Nd4Fe3B6 (R-3m)

The starting structure is Materials Project mp-1104491.

VASP relaxed the atoms and the lattice in PBE, with PBE PAW potentials (B, Fe_pv, Nd_3), a 520 eV cutoff, Gaussian smearing of 0.1 eV and 6×6×6 k-points along the computed cell's own vectors. The spins are collinear and spin–orbit coupling is left out, so no moment has an orbital part. An atom's moment is the part within a sphere round it, so the atoms' moments needn't add up to the cell's. In a test, such moments on V to Ni lay typically 0.2 to 0.4 μB from measured ordered moments. In a test, a search of spin orders like the one below ended with antiparallel spins for three in four known antiferromagnets, and with parallel ones for seven in eight ferromagnets.

Computing times, on virtual CPUs of a shared Intel Xeon server
Method | k-points | Work | Runs | Total CPU time
PBE (VASP) | 6×6×6 | 1 cell of 13 atoms, relaxed | 6 | 12 h
A total includes any relaxation, mostly from another method's geometry, and further runs for band edges, spin states, other properties or references, whose cells and meshes can differ.

The 4f electrons of Nd are frozen in the core, as in Nd³⁺, so no computed moment includes theirs. By Hund's rules the free ion has 3.27 μB, from spin and orbit together, and a crystal's field can lower that. The PBE formation energy is against the pure elements, each relaxed by the same method, and has no fitted corrections. In a test on known compounds, such values lay typically 0.05 eV per atom from measured enthalpies, and over 0.18 in one case of ten. It doesn't show whether the crystal is stable against other compounds.

Property | Method and value
Net spin moment of the 13-atom cell, without the 4f electrons of Nd | PBE gives 2.51 μB
Formation energy | PBE gives −0.295 eV/atom
Volume | PBE gives 14.66 Å³ per atom

In PBE the state given has parallel spins, and no gap or one of under 0.1 eV. Its spins started with sizes of 3 μB on Fe. The crystal was first relaxed from a start with parallel spins, and two other patterns of signs were then tried at that geometry. The first state is the one given. The nearest other had antiparallel spins that cancel, and lay 3 meV per atom of Fe above it. So small a difference leaves the true order open. The relaxation kept the symmetry of the atoms and their starting spins. Any distortions of under 0.02 Å were then averaged out.

The crystal is trigonal, R-3m (No. 166, hexagonal axes), with a = 5.398 Å, c = 22.659 Å. These and the sites are of the conventional cell, and the computed one has 13 atoms.

Element | Site | Position | Spin moment in PBE, without the 4f electrons of Nd (μB)
B | 18g | 0, 0.3337, 1/2 | 0.00
Fe | 3a | 0, 0, 0 | 2.98
Fe | 6c | 0, 0, 0.1164 | 0.20
Nd | 6c | 0, 0, 0.2568 | −0.09
Nd | 6c | 0, 0, 0.4111 | −0.08